Relaxed structures from a DFT study of Ti on In's site in InAs (F-43m)

They can include metastable forms and reference structures, such as a clean host or a free molecule. Learned potentials proposed many of the starting structures, and made any amorphous part.

A periodic cell (As27In26Ti, charge +1), relaxed in r2SCAN+rVV10:
54
Lattice="9.1235 0 -9.1235 0 9.1235 -9.1235 9.1235 9.1235 0" pbc="T T T"
As 10.526 10.55 -16.849
As 16.772 16.784 -16.773
As 13.674 13.674 -16.723
In 12.156 9.133 -15.214
As 10.646 7.613 -13.678
As 7.608 10.639 -13.672
As 13.685 10.665 -13.686
As 10.649 13.673 -13.697
As 16.724 13.677 -13.675
As 13.684 16.725 -13.684
In 6.087 6.09 -12.158
In 15.215 9.132 -12.157
In 12.158 12.167 -12.153
In 9.127 9.123 -12.15
As 10.641 4.578 -10.644
As 7.602 7.604 -10.643
As 13.681 7.611 -10.643
As 4.577 10.642 -10.638
As 10.642 10.644 -10.641
As 7.613 13.681 -10.636
As 13.693 13.679 -10.643
As 10.603 16.785 -10.593
As 16.831 10.565 -10.531
In 6.086 3.041 -9.093
In 3.054 6.085 -9.099
In 9.121 6.098 -9.123
In 6.096 9.124 -9.119
In 12.152 9.121 -9.126
In 9.125 12.156 -9.12
Ti 9.115 18.178 -9.131
As 7.602 4.577 -7.604
As 4.57 7.613 -7.599
As 10.642 7.602 -7.604
As 7.606 10.644 -7.604
As 13.668 10.639 -7.607
As 10.636 13.682 -7.608
In 6.076 0.036 -6.076
In 9.098 3.039 -6.091
In 3.038 3.055 -6.079
In 0.018 6.085 -6.068
In 6.078 6.09 -6.068
In 12.162 6.09 -6.087
In 9.121 9.12 -6.093
In 6.094 12.168 -6.09
As 4.562 4.557 -4.562
As 7.607 7.61 -4.562
As 10.636 10.638 -4.574
In 3.049 0.037 -3.044
In 0.026 3.04 -3.032
In 6.087 3.056 -3.039
In 3.053 6.088 -3.048
In 9.116 6.079 -3.049
In 3.032 3.041 -0.027
In 6.074 6.08 -0.015

A periodic cell (As27In26Ti, charge -1, atomic moments summing to 1.5 μB), relaxed in r2SCAN+rVV10:
54
Lattice="9.1235 0 -9.1235 0 9.1235 -9.1235 9.1235 9.1235 0" pbc="T T T"
In 12.139 12.14 -18.225
In 15.216 15.221 -18.214
As 10.579 10.584 -16.79
As 16.763 16.765 -16.766
As 13.675 13.673 -16.732
In 12.148 9.164 -15.222
In 9.145 12.14 -15.231
In 15.208 12.174 -15.204
In 12.169 15.202 -15.202
In 18.215 15.228 -15.214
In 15.22 18.225 -15.223
As 10.646 7.607 -13.692
As 7.596 10.648 -13.691
As 13.687 10.651 -13.683
As 10.64 13.673 -13.696
As 16.731 13.68 -13.677
As 13.684 16.732 -13.685
In 12.165 6.096 -12.162
In 9.122 9.128 -12.173
In 6.09 12.176 -12.158
In 12.166 12.174 -12.162
In 9.161 15.22 -12.155
In 15.202 15.205 -12.165
In 15.226 9.16 -12.144
In 18.223 12.143 -12.139
In 12.149 18.225 -12.146
As 10.649 4.557 -10.651
As 4.558 10.648 -10.65
As 7.605 7.602 -10.642
As 13.692 7.605 -10.643
As 10.641 10.643 -10.641
As 16.79 10.588 -10.579
As 7.605 13.7 -10.643
As 13.692 13.679 -10.636
As 10.604 16.764 -10.604
In 12.155 15.229 -9.15
In 9.123 6.07 -9.122
In 6.075 9.128 -9.124
In 12.173 9.127 -9.118
In 15.229 12.142 -9.146
In 9.127 12.182 -9.12
Ti 9.121 18.194 -9.125
As 7.595 4.557 -7.597
As 4.557 7.607 -7.598
As 10.641 7.6 -7.604
As 7.607 10.643 -7.604
As 13.688 10.65 -7.597
As 10.644 13.704 -7.601
In 3.037 3.056 -6.084
In 6.086 6.096 -6.08
In 9.128 9.128 -6.07
As 4.563 4.567 -4.56
As 7.604 7.605 -4.552
As 10.65 10.65 -4.555

A periodic cell (As27In26Ti, charge -3, atomic moments summing to 1.5 μB), relaxed in r2SCAN+rVV10:
54
Lattice="9.1235 0 -9.1235 0 9.1235 -9.1235 9.1235 9.1235 0" pbc="T T T"
In 12.162 12.163 -18.211
As 10.607 10.632 -16.761
As 16.825 16.775 -16.834
As 13.691 13.697 -16.724
In 15.262 18.192 -15.268
In 12.141 9.158 -15.226
In 9.158 12.165 -15.206
In 15.192 12.168 -15.196
In 12.18 15.211 -15.19
As 10.642 7.584 -13.709
As 7.604 10.632 -13.708
As 13.684 10.632 -13.685
As 10.646 13.699 -13.678
As 16.727 13.698 -13.689
As 13.687 16.772 -13.686
In 12.175 6.097 -12.164
In 9.13 9.12 -12.184
In 6.079 12.131 -12.164
In 12.172 12.169 -12.179
In 18.218 12.17 -12.153
In 15.191 15.218 -12.18
In 15.231 9.164 -12.14
In 9.142 15.208 -12.126
In 12.102 18.19 -12.112
As 10.654 10.632 -10.652
As 10.652 4.564 -10.644
As 7.6 7.602 -10.646
As 13.714 7.594 -10.639
As 4.535 10.629 -10.642
As 16.774 10.632 -10.598
As 7.594 13.658 -10.649
As 13.679 13.7 -10.643
As 10.536 16.776 -10.547
In 15.218 12.171 -9.157
In 12.119 15.218 -9.153
Ti 9.128 0.054 -9.119
In 9.132 6.091 -9.114
In 6.062 9.12 -9.115
In 12.188 9.125 -9.127
In 9.12 12.144 -9.126
In 6.119 15.208 -9.1
As 7.601 4.563 -7.595
As 4.535 7.585 -7.604
As 10.655 7.612 -7.592
As 7.594 10.631 -7.592
As 13.712 10.646 -7.606
As 10.645 13.666 -7.602
In 6.08 6.096 -6.072
In 9.119 9.124 -6.058
In 12.165 12.143 -6.084
In 9.093 15.216 -6.126
As 4.562 4.543 -4.56
As 7.605 7.594 -4.534
As 10.643 10.646 -4.538

A periodic cell (As27In26Ti, charge -2, atomic moments summing to 2.1 μB), relaxed in r2SCAN+rVV10:
54
Lattice="9.1235 0 -9.1235 0 9.1235 -9.1235 9.1235 9.1235 0" pbc="T T T"
In 12.159 12.151 -18.213
In 15.235 15.224 -18.211
As 10.599 10.606 -16.77
As 16.818 16.798 -16.826
As 13.688 13.687 -16.723
In 15.248 18.2 -15.25
In 12.145 9.146 -15.223
In 9.157 12.151 -15.209
In 15.195 12.161 -15.196
In 12.178 15.204 -15.192
In 18.205 15.228 -15.24
As 10.637 7.593 -13.698
As 7.594 10.642 -13.698
As 13.684 10.626 -13.685
As 10.649 13.688 -13.681
As 16.724 13.687 -13.688
As 13.684 16.754 -13.685
In 12.161 6.095 -12.158
In 9.123 9.127 -12.176
In 18.212 12.147 -12.154
In 6.085 12.162 -12.16
In 12.173 12.161 -12.175
In 15.191 15.204 -12.178
In 15.226 9.149 -12.144
In 9.16 15.224 -12.134
In 12.119 18.2 -12.121
As 4.548 10.641 -10.65
As 10.647 4.547 -10.649
As 7.602 7.596 -10.645
As 13.696 7.597 -10.639
As 10.643 10.639 -10.643
As 16.78 10.595 -10.59
As 7.599 13.688 -10.647
As 13.682 13.686 -10.643
As 10.545 16.797 -10.55
In 15.218 12.146 -9.157
In 12.13 15.228 -9.163
Ti 9.13 0.035 -9.117
In 9.125 6.068 -9.12
In 6.073 9.127 -9.122
In 12.178 9.128 -9.12
In 9.126 12.178 -9.121
As 7.598 4.547 -7.598
As 4.549 7.594 -7.608
As 10.644 7.599 -7.601
As 7.605 10.639 -7.602
As 13.698 10.647 -7.595
As 10.65 13.691 -7.596
In 3.044 3.044 -6.08
In 6.089 6.095 -6.084
In 9.127 9.128 -6.066
As 4.564 4.566 -4.558
As 7.608 7.597 -4.549
As 10.652 10.649 -4.549

A periodic cell (As27In26Ti, atomic moments summing to 0.8 μB), relaxed in r2SCAN+rVV10:
54
Lattice="9.1235 0 -9.1235 0 9.1235 -9.1235 9.1235 9.1235 0" pbc="T T T"
As 10.563 10.549 -16.808
As 16.753 16.772 -16.754
As 13.671 13.673 -16.729
In 9.123 6.097 -15.201
In 12.154 9.152 -15.215
As 10.65 7.611 -13.682
As 7.6 10.65 -13.681
As 13.683 10.662 -13.686
As 10.641 13.676 -13.694
As 16.73 13.679 -13.678
As 13.684 16.727 -13.685
In 6.085 6.086 -12.164
In 12.17 6.09 -12.164
In 9.123 9.128 -12.165
In 15.212 9.15 -12.158
In 12.161 12.173 -12.158
In 9.122 3.028 -12.145
As 10.642 4.565 -10.646
As 7.605 7.604 -10.644
As 13.685 7.611 -10.647
As 4.565 10.649 -10.642
As 10.642 10.644 -10.643
As 16.795 10.562 -10.573
As 7.609 13.694 -10.638
As 13.696 13.678 -10.639
As 10.623 16.772 -10.609
In 6.105 3.027 -9.12
In 12.138 3.022 -9.123
In 3.05 6.095 -9.118
In 9.124 6.086 -9.123
In 15.202 6.091 -9.118
In 6.084 9.126 -9.123
In 12.164 9.126 -9.121
In 9.126 12.168 -9.121
Ti 9.113 18.173 -9.133
As 7.605 4.565 -7.6
As 4.566 7.612 -7.594
As 10.641 7.604 -7.603
As 7.605 10.643 -7.603
As 13.682 10.647 -7.604
As 10.64 13.694 -7.605
In 6.083 0.007 -6.082
In 9.128 3.023 -6.103
In 3.041 3.057 -6.084
In 6.084 6.09 -6.076
In 12.163 6.085 -6.081
In 9.125 9.127 -6.079
In 6.088 12.172 -6.085
As 4.562 4.565 -4.561
As 7.601 7.609 -4.559
As 10.646 10.65 -4.564
In 3.043 0.008 -3.038
In 6.087 3.057 -3.034
In 9.134 6.095 -3.039

A periodic cell (As64In63Ti, atomic moments summing to 0.8 μB), relaxed in r2SCAN+rVV10:
128
Lattice="-12.1647 0 12.1647 0 12.1647 12.1647 -12.1647 12.1647 0" pbc="T T T"
In -6.074 6.077 0.003
In -6.08 3.043 3.04
In -9.126 6.09 3.04
In -3.037 6.077 3.038
In -12.174 9.141 3.031
In -6.084 9.126 3.042
In -12.161 15.177 3.015
As -4.561 4.562 4.562
As -7.602 7.605 4.564
As -10.644 10.647 4.558
As -13.685 13.682 4.559
In -6.082 0.004 6.083
In -9.127 3.042 6.086
In -3.037 3.043 6.08
In -12.163 6.078 6.089
In -6.082 6.083 6.083
In -0.002 6.076 6.075
In -15.205 9.125 6.085
In -9.126 9.127 6.079
In -3.038 9.126 6.087
In -12.165 12.163 6.08
In -6.084 12.164 6.081
In -9.123 15.204 6.083
As -7.603 4.562 7.603
As -10.641 7.603 7.605
As -4.562 7.604 7.602
As -13.684 10.645 7.605
As -7.604 10.642 7.604
As -16.726 13.689 7.603
As -10.646 13.684 7.603
As -13.686 16.727 7.605
In -6.084 3.044 9.126
In -15.204 6.077 9.126
In -9.128 6.076 9.127
In -3.037 6.091 9.127
In -18.245 9.125 9.125
In -12.164 9.123 9.124
In -6.08 9.125 9.125
In -15.206 12.165 9.123
In -9.123 12.165 9.123
In -12.164 15.206 9.124
In -6.082 15.204 9.124
In -9.127 18.25 9.128
As -10.65 4.553 10.647
As -13.685 7.604 10.645
As -7.606 7.602 10.642
As -16.726 10.646 10.646
As -10.644 10.645 10.644
As -4.56 10.645 10.641
As -19.769 13.684 10.643
As -13.685 13.685 10.645
As -7.602 13.683 10.646
As -16.724 16.728 10.643
As -10.647 16.727 10.647
As -13.682 19.777 10.647
In -12.165 6.081 12.164
In -6.092 6.074 12.162
In -21.292 9.137 12.161
In -15.206 9.124 12.165
In -9.124 9.124 12.165
In -3.037 9.135 12.171
In -18.25 12.164 12.165
In -12.165 12.165 12.165
In -6.078 12.163 12.165
In -21.315 15.177 12.168
In -15.206 15.206 12.165
In -9.123 15.205 12.164
In -12.164 18.254 12.166
Ti -12.163 24.282 12.165
As -22.872 13.598 13.618
As -13.653 22.867 13.641
As -13.682 4.554 13.68
As -16.724 7.603 13.689
As -10.645 7.603 13.684
As -19.768 10.646 13.689
As -13.686 10.645 13.686
As -7.603 10.646 13.684
As -16.727 13.684 13.684
As -10.644 13.685 13.685
As -4.56 13.684 13.687
As -19.783 16.707 13.681
As -13.682 16.727 13.683
As -7.605 16.727 13.687
As -16.73 19.766 13.681
As -10.646 19.777 13.685
In -9.127 6.076 15.202
In -12.165 9.124 15.206
In -6.086 9.124 15.205
In -21.301 12.181 15.193
In -15.206 12.166 15.206
In -9.123 12.165 15.206
In -18.248 15.205 15.205
In -12.165 15.205 15.206
In -15.203 18.25 15.202
In -15.203 24.321 15.203
As -13.687 7.603 16.725
As -16.724 10.643 16.727
As -10.645 10.645 16.726
As -19.771 13.685 16.722
As -13.684 13.684 16.728
As -7.604 13.689 16.727
As -22.813 16.707 16.712
As -16.725 16.729 16.724
As -10.643 16.727 16.725
As -19.771 19.763 16.724
As -13.682 19.771 16.725
As -16.73 22.807 16.729
In -9.125 9.124 18.244
In -15.207 15.204 18.247
In -18.247 18.247 18.247
In -12.165 12.163 18.251
As -13.686 10.647 19.773
As -16.726 13.683 19.769
As -10.645 13.682 19.772
As -19.769 16.73 19.771
As -13.682 16.709 19.78
As -22.813 19.77 19.769
As -16.725 19.764 19.77
As -19.766 22.807 19.765
In -15.196 12.182 21.3
In -12.174 15.177 21.313
In -24.321 21.305 21.299
In -21.291 24.322 21.292
As -16.714 16.71 22.813
As -19.765 19.768 22.813
As -13.622 13.595 22.877
As -22.842 22.866 22.852
In -15.182 15.178 24.322

A periodic cell (As64In63Ti, charge +1), relaxed in r2SCAN+rVV10:
128
Lattice="-12.1647 0 12.1647 0 12.1647 12.1647 -12.1647 12.1647 0" pbc="T T T"
In -3.035 3.036 0.019
In -6.08 6.081 0.007
In -9.125 9.13 0.014
In -3.036 0.014 3.036
In -6.084 3.047 3.046
In -0.018 3.035 3.033
In -9.121 6.084 3.044
In -3.047 6.088 3.048
In -12.152 9.129 3.039
In -6.081 9.123 3.046
In -9.13 12.154 3.034
As -4.563 4.563 4.563
As -7.602 7.603 4.562
As -10.648 10.651 4.567
As -13.682 13.682 4.566
In -6.082 0.005 6.082
In -9.12 3.046 6.082
In -3.045 3.046 6.084
In -12.158 6.081 6.085
In -6.081 6.085 6.083
In -0.006 6.08 6.08
In -15.205 9.126 6.085
In -9.12 9.123 6.082
In -3.044 9.122 6.083
In -12.164 12.167 6.095
In -6.081 12.16 6.083
In -9.126 15.206 6.083
As -7.601 4.563 7.601
As -10.645 7.607 7.603
As -4.56 7.604 7.604
As -13.687 10.644 7.605
As -7.604 10.646 7.604
As -16.725 13.685 7.603
As -10.642 13.689 7.605
As -13.685 16.726 7.604
In -9.128 0.014 9.13
In -12.146 3.036 9.13
In -6.079 3.047 9.119
In -15.203 6.084 9.127
In -9.117 6.088 9.117
In -3.042 6.084 9.122
In -18.244 9.126 9.125
In -12.164 9.127 9.125
In -6.082 9.122 9.12
In -0.01 9.128 9.127
In -15.204 12.168 9.125
In -9.125 12.166 9.125
In -3.034 12.151 9.13
In -12.165 15.207 9.126
In -6.083 15.206 9.126
In -9.123 18.246 9.124
As -10.646 4.572 10.646
As -13.687 7.607 10.643
As -7.603 7.606 10.644
As -16.724 10.644 10.642
As -10.644 10.646 10.644
As -4.567 10.649 10.649
As -19.761 13.682 10.646
As -13.684 13.686 10.644
As -7.604 13.689 10.642
As -16.724 16.726 10.644
As -10.641 16.726 10.642
As -13.679 19.765 10.649
In -9.131 3.036 12.146
In -12.165 6.096 12.165
In -6.084 6.081 12.158
In -15.204 9.127 12.166
In -9.125 9.127 12.164
In -3.037 9.129 12.151
In -18.233 12.167 12.165
In -12.164 12.166 12.165
In -6.095 12.166 12.165
Ti -0.002 12.164 12.163
In -15.203 15.206 12.164
In -9.125 15.206 12.166
In -12.163 18.237 12.165
As -22.893 13.603 13.6
As -13.605 22.888 13.605
As -13.683 4.572 13.683
As -16.726 7.606 13.685
As -10.642 7.607 13.687
As -13.685 10.645 13.686
As -7.605 10.643 13.688
As -19.761 10.651 13.682
As -16.723 13.689 13.687
As -10.643 13.686 13.685
As -4.568 13.682 13.683
As -19.778 16.717 13.682
As -13.686 16.726 13.688
As -7.604 16.726 13.687
As -16.719 19.775 13.685
As -10.648 19.766 13.681
In -9.127 6.083 15.202
In -12.165 9.127 15.205
In -6.085 9.125 15.205
In -15.204 12.166 15.205
In -9.124 12.168 15.205
In -18.246 15.206 15.203
In -12.163 15.206 15.205
In -15.205 18.246 15.205
As -13.684 7.606 16.726
As -16.724 10.646 16.726
As -10.641 10.643 16.724
As -19.775 13.686 16.718
As -13.686 13.689 16.725
As -7.604 13.686 16.726
As -22.811 16.716 16.715
As -16.728 16.726 16.727
As -10.643 16.726 16.726
As -19.769 19.765 16.724
As -13.685 19.774 16.721
As -16.718 22.809 16.718
In -9.124 9.125 18.244
In -12.164 12.165 18.235
In -15.204 15.206 18.245
In -18.247 18.249 18.247
As -13.679 10.649 19.763
As -16.716 13.687 19.777
As -10.646 13.681 19.763
As -19.766 16.726 19.765
As -13.684 16.716 19.779
As -22.808 19.774 19.773
As -16.725 19.766 19.769
As -19.776 22.809 19.776
As -16.715 16.716 22.811
As -19.773 19.774 22.809
As -13.603 13.605 22.892
As -22.889 22.889 22.89

A periodic cell (As64In63Ti, atomic moments summing to 0.8 μB), relaxed in r2SCAN+rVV10:
128
Lattice="-12.1647 0 12.1647 0 12.1647 12.1647 -12.1647 12.1647 0" pbc="T T T"
In -6.082 6.081 0.003
In -6.08 3.037 3.041
In -9.123 6.082 3.041
In -3.041 6.079 3.041
In -6.085 9.124 3.04
In -9.142 12.166 3.024
As -4.563 4.56 4.562
As -7.603 7.602 4.561
As -10.647 10.643 4.559
As -13.684 13.682 4.558
In -6.082 -0.001 6.082
In -9.123 3.037 6.086
In -3.042 3.037 6.08
In -12.163 6.081 6.082
In -6.083 6.082 6.083
In -0.003 6.081 6.083
In -15.204 9.121 6.081
In -9.125 9.124 6.08
In -3.041 9.124 6.085
In -12.165 12.164 6.082
In -6.082 12.16 6.083
In -9.126 15.204 6.081
As -7.603 4.561 7.603
As -10.644 7.602 7.603
As -4.562 7.602 7.603
As -13.685 10.643 7.603
As -7.604 10.643 7.604
As -16.726 13.682 7.603
As -10.645 13.684 7.603
As -13.687 16.723 7.602
In -6.086 3.037 9.124
In -15.205 6.081 9.124
In -9.125 6.079 9.124
In -3.042 6.082 9.124
In -18.248 9.121 9.126
In -12.166 9.122 9.124
In -6.08 9.124 9.125
In -15.205 12.163 9.124
In -9.124 12.165 9.124
In -3.024 12.165 9.142
In -12.165 15.206 9.124
In -6.081 15.204 9.125
In -9.123 18.244 9.123
As -10.643 4.558 10.644
As -13.684 7.6 10.645
As -7.603 7.602 10.643
As -16.726 10.642 10.644
As -10.644 10.643 10.644
As -4.559 10.643 10.648
As -19.772 13.682 10.646
As -13.685 13.684 10.644
As -7.604 13.684 10.644
As -16.728 16.723 10.643
As -10.644 16.726 10.644
As -13.686 19.766 10.643
Ti -12.166 0.013 12.164
In -12.165 6.077 12.165
In -6.083 6.08 12.163
In -15.205 9.122 12.164
In -9.124 9.122 12.165
In -18.247 12.164 12.165
In -12.165 12.164 12.165
In -6.083 12.164 12.165
In -21.3 15.193 12.175
In -15.206 15.206 12.165
In -9.124 15.206 12.165
In -12.165 18.248 12.165
In -15.192 21.298 12.175
As -22.874 13.638 13.624
As -13.613 22.859 13.616
As -13.686 4.558 13.687
As -16.726 7.602 13.685
As -10.645 7.6 13.684
As -19.771 10.643 13.681
As -13.685 10.643 13.685
As -7.604 10.642 13.685
As -16.726 13.684 13.685
As -10.644 13.684 13.685
As -4.558 13.681 13.683
As -19.77 16.722 13.684
As -13.685 16.726 13.685
As -7.602 16.723 13.687
As -16.721 19.768 13.684
As -10.643 19.766 13.686
In -9.125 6.08 15.205
In -12.164 9.122 15.205
In -6.082 9.121 15.204
In -15.206 12.165 15.206
In -9.124 12.163 15.206
In -24.321 15.195 15.197
In -18.248 15.204 15.205
In -12.165 15.206 15.206
In -15.207 18.244 15.207
In -12.175 21.297 15.193
In -15.186 24.319 15.186
As -13.685 7.603 16.726
As -16.726 10.643 16.725
As -10.644 10.642 16.727
As -19.775 13.68 16.718
As -13.685 13.684 16.726
As -7.603 13.682 16.726
As -22.811 16.724 16.724
As -16.728 16.722 16.728
As -10.643 16.723 16.728
As -19.768 19.766 16.726
As -13.684 19.768 16.722
As -16.717 22.808 16.717
In -9.126 9.121 18.249
In -12.165 12.164 18.248
In -15.204 15.204 18.249
In -18.247 18.246 18.247
As -13.682 10.643 19.77
As -16.717 13.68 19.776
As -10.646 13.682 19.771
As -19.766 16.722 19.765
As -13.683 16.723 19.77
As -22.81 19.768 19.772
As -16.726 19.767 19.767
As -19.777 22.808 19.777
In -12.174 15.194 21.299
In -24.32 21.296 21.301
In -21.308 24.319 21.309
As -16.724 16.723 22.81
As -19.773 19.768 22.81
As -13.623 13.639 22.871
As -22.882 22.858 22.88
In -15.196 15.194 24.321
In -21.302 21.297 24.32

A periodic cell (As27In26Ti, charge +1), relaxed in HSE06:
54
Lattice="9.1235 0 -9.1235 0 9.1235 -9.1235 9.1235 9.1235 0" pbc="T T T"
As 10.526 10.55 -16.849
As 16.772 16.784 -16.773
As 13.674 13.674 -16.723
In 12.156 9.133 -15.214
As 10.646 7.613 -13.678
As 7.608 10.639 -13.672
As 13.685 10.665 -13.686
As 10.649 13.673 -13.697
As 16.724 13.677 -13.675
As 13.684 16.725 -13.684
In 6.087 6.09 -12.158
In 15.215 9.132 -12.157
In 12.158 12.167 -12.153
In 9.127 9.123 -12.15
As 10.641 4.578 -10.644
As 7.602 7.604 -10.643
As 13.681 7.611 -10.643
As 4.577 10.642 -10.638
As 10.642 10.644 -10.641
As 7.613 13.681 -10.636
As 13.693 13.679 -10.643
As 10.603 16.785 -10.593
As 16.831 10.565 -10.531
In 6.086 3.041 -9.093
In 3.054 6.085 -9.099
In 9.121 6.098 -9.123
In 6.096 9.124 -9.119
In 12.152 9.121 -9.126
In 9.125 12.156 -9.12
Ti 9.115 18.178 -9.131
As 7.602 4.577 -7.604
As 4.57 7.613 -7.599
As 10.642 7.602 -7.604
As 7.606 10.644 -7.604
As 13.668 10.639 -7.607
As 10.636 13.682 -7.608
In 6.076 0.036 -6.076
In 9.098 3.039 -6.091
In 3.038 3.055 -6.079
In 0.018 6.085 -6.068
In 6.078 6.09 -6.068
In 12.162 6.09 -6.087
In 9.121 9.12 -6.093
In 6.094 12.168 -6.09
As 4.562 4.557 -4.562
As 7.607 7.61 -4.562
As 10.636 10.638 -4.574
In 3.049 0.037 -3.044
In 0.026 3.04 -3.032
In 6.087 3.056 -3.039
In 3.053 6.088 -3.048
In 9.116 6.079 -3.049
In 3.032 3.041 -0.027
In 6.074 6.08 -0.015

A periodic cell (As27In26Ti, net moment 1 μB), relaxed in HSE06:
54
Lattice="9.1235 0 -9.1235 0 9.1235 -9.1235 9.1235 9.1235 0" pbc="T T T"
As 10.576 10.568 -16.808
As 16.732 16.762 -16.757
As 13.671 13.673 -16.732
In 9.12 6.098 -15.206
In 12.151 9.151 -15.221
In 15.206 12.172 -15.208
As 10.648 7.612 -13.687
As 7.606 10.648 -13.682
As 13.682 10.652 -13.687
As 10.637 13.676 -13.692
As 16.732 13.678 -13.679
As 13.685 16.729 -13.685
In 6.084 6.082 -12.162
In 12.163 6.088 -12.163
In 9.125 9.127 -12.162
In 15.214 9.151 -12.152
In 12.165 12.172 -12.159
In 9.123 3.026 -12.143
As 10.642 4.562 -10.641
As 7.601 7.604 -10.643
As 13.684 7.608 -10.649
As 10.644 10.647 -10.642
As 16.785 10.579 -10.572
As 4.568 10.652 -10.644
As 7.608 13.696 -10.64
As 13.696 13.676 -10.636
As 10.644 16.765 -10.608
In 6.102 3.026 -9.123
In 12.142 3.022 -9.119
In 3.054 6.089 -9.119
In 9.124 6.085 -9.122
In 15.195 6.086 -9.118
In 6.082 9.128 -9.122
In 12.166 9.127 -9.122
In 9.125 12.17 -9.121
Ti 9.114 18.171 -9.132
As 7.605 4.561 -7.603
As 4.566 7.61 -7.594
As 10.645 7.604 -7.603
As 7.603 10.647 -7.602
As 13.679 10.651 -7.6
As 10.641 13.695 -7.604
In 6.083 0.012 -6.082
In 9.128 3.021 -6.105
In 3.038 3.055 -6.079
In 6.089 6.088 -6.078
In 12.164 6.081 -6.083
In 9.123 9.126 -6.081
As 4.563 4.568 -4.56
As 7.601 7.612 -4.554
As 10.641 10.647 -4.563
In 3.045 0.013 -3.038
In 6.09 3.055 -3.039
In 9.135 6.098 -3.035

A periodic cell (As27In26Ti, charge -1, net moment 2 μB), relaxed in HSE06:
54
Lattice="9.1235 0 -9.1235 0 9.1235 -9.1235 9.1235 9.1235 0" pbc="T T T"
In 12.14 12.142 -18.221
In 15.214 15.219 -18.214
As 10.595 10.602 -16.776
As 13.677 13.675 -16.734
As 16.746 16.75 -16.747
In 12.147 9.168 -15.223
In 9.15 12.143 -15.23
In 15.204 12.173 -15.201
In 12.169 15.199 -15.202
In 18.216 15.223 -15.212
In 15.219 18.225 -15.219
As 10.647 7.607 -13.695
As 7.599 10.648 -13.692
As 13.686 10.646 -13.684
As 10.637 13.675 -13.693
As 16.733 13.678 -13.678
As 13.684 16.733 -13.685
In 12.162 6.096 -12.159
In 9.124 9.128 -12.174
In 6.087 12.171 -12.16
In 12.169 12.173 -12.166
In 9.159 15.218 -12.156
In 15.202 15.202 -12.167
In 15.225 9.166 -12.143
In 18.222 12.146 -12.141
In 12.152 18.226 -12.149
As 10.647 4.556 -10.647
As 7.602 7.602 -10.644
As 13.696 7.606 -10.645
As 4.556 10.648 -10.646
As 10.644 10.646 -10.644
As 16.773 10.609 -10.596
As 7.602 13.698 -10.645
As 13.691 13.678 -10.635
As 10.624 16.75 -10.622
In 12.157 15.223 -9.15
In 9.124 6.073 -9.122
In 6.075 9.128 -9.122
In 12.174 9.127 -9.121
In 15.228 12.145 -9.147
In 9.125 12.18 -9.121
Ti 9.118 18.197 -9.128
As 7.599 4.556 -7.599
As 4.553 7.608 -7.598
As 10.644 7.601 -7.601
As 7.604 10.647 -7.601
As 13.689 10.649 -7.599
As 10.646 13.699 -7.599
In 3.039 3.05 -6.082
In 6.089 6.096 -6.083
In 9.126 9.127 -6.07
As 4.563 4.571 -4.56
As 10.647 10.649 -4.554
As 7.602 7.606 -4.548

A periodic cell (As27In26Ti, charge +1), relaxed in DD-RSH-CAM:
54
Lattice="9.1235 0 -9.1235 0 9.1235 -9.1235 9.1235 9.1235 0" pbc="T T T"
As 10.526 10.55 -16.849
As 16.772 16.784 -16.773
As 13.674 13.674 -16.723
In 12.156 9.133 -15.214
As 10.646 7.613 -13.678
As 7.608 10.639 -13.672
As 13.685 10.665 -13.686
As 10.649 13.673 -13.697
As 16.724 13.677 -13.675
As 13.684 16.725 -13.684
In 6.087 6.09 -12.158
In 15.215 9.132 -12.157
In 12.158 12.167 -12.153
In 9.127 9.123 -12.15
As 10.641 4.578 -10.644
As 7.602 7.604 -10.643
As 13.681 7.611 -10.643
As 4.577 10.642 -10.638
As 10.642 10.644 -10.641
As 7.613 13.681 -10.636
As 13.693 13.679 -10.643
As 10.603 16.785 -10.593
As 16.831 10.565 -10.531
In 6.086 3.041 -9.093
In 3.054 6.085 -9.099
In 9.121 6.098 -9.123
In 6.096 9.124 -9.119
In 12.152 9.121 -9.126
In 9.125 12.156 -9.12
Ti 9.115 18.178 -9.131
As 7.602 4.577 -7.604
As 4.57 7.613 -7.599
As 10.642 7.602 -7.604
As 7.606 10.644 -7.604
As 13.668 10.639 -7.607
As 10.636 13.682 -7.608
In 6.076 0.036 -6.076
In 9.098 3.039 -6.091
In 3.038 3.055 -6.079
In 0.018 6.085 -6.068
In 6.078 6.09 -6.068
In 12.162 6.09 -6.087
In 9.121 9.12 -6.093
In 6.094 12.168 -6.09
As 4.562 4.557 -4.562
As 7.607 7.61 -4.562
As 10.636 10.638 -4.574
In 3.049 0.037 -3.044
In 0.026 3.04 -3.032
In 6.087 3.056 -3.039
In 3.053 6.088 -3.048
In 9.116 6.079 -3.049
In 3.032 3.041 -0.027
In 6.074 6.08 -0.015

A periodic cell (As27In26Ti, net moment 1 μB), relaxed in DD-RSH-CAM:
54
Lattice="9.1235 0 -9.1235 0 9.1235 -9.1235 9.1235 9.1235 0" pbc="T T T"
As 10.578 10.564 -16.809
As 16.726 16.765 -16.751
As 13.671 13.673 -16.733
In 9.119 6.1 -15.206
In 12.151 9.153 -15.221
In 9.132 12.142 -15.232
In 15.207 12.172 -15.208
As 10.649 7.612 -13.688
As 7.607 10.65 -13.682
As 13.682 10.653 -13.687
As 10.636 13.676 -13.692
As 16.733 13.678 -13.679
As 13.684 16.727 -13.685
In 6.084 6.082 -12.162
In 12.163 6.088 -12.163
In 9.125 9.127 -12.163
In 15.214 9.152 -12.153
In 12.165 12.172 -12.16
In 9.137 15.222 -12.158
In 9.119 3.024 -12.14
As 10.642 4.561 -10.642
As 7.602 7.604 -10.643
As 13.685 7.609 -10.649
As 10.644 10.647 -10.643
As 16.782 10.576 -10.571
As 4.568 10.653 -10.642
As 7.608 13.697 -10.64
As 13.696 13.676 -10.636
As 10.651 16.767 -10.613
In 6.104 3.026 -9.123
In 12.14 3.022 -9.118
In 3.055 6.089 -9.119
In 9.124 6.085 -9.122
In 15.196 6.087 -9.118
In 6.082 9.127 -9.121
In 12.166 9.127 -9.123
In 9.125 12.169 -9.121
Ti 9.114 18.163 -9.133
As 7.606 4.561 -7.602
As 4.566 7.61 -7.593
As 10.645 7.604 -7.603
As 7.603 10.647 -7.602
As 13.679 10.652 -7.602
As 10.64 13.696 -7.604
In 6.079 0.014 -6.078
In 3.038 3.055 -6.08
In 6.089 6.088 -6.078
In 12.164 6.081 -6.083
In 9.123 9.125 -6.081
As 4.563 4.568 -4.56
As 7.601 7.612 -4.554
As 10.64 10.649 -4.563
In 3.048 0.016 -3.042
In 6.09 3.055 -3.038
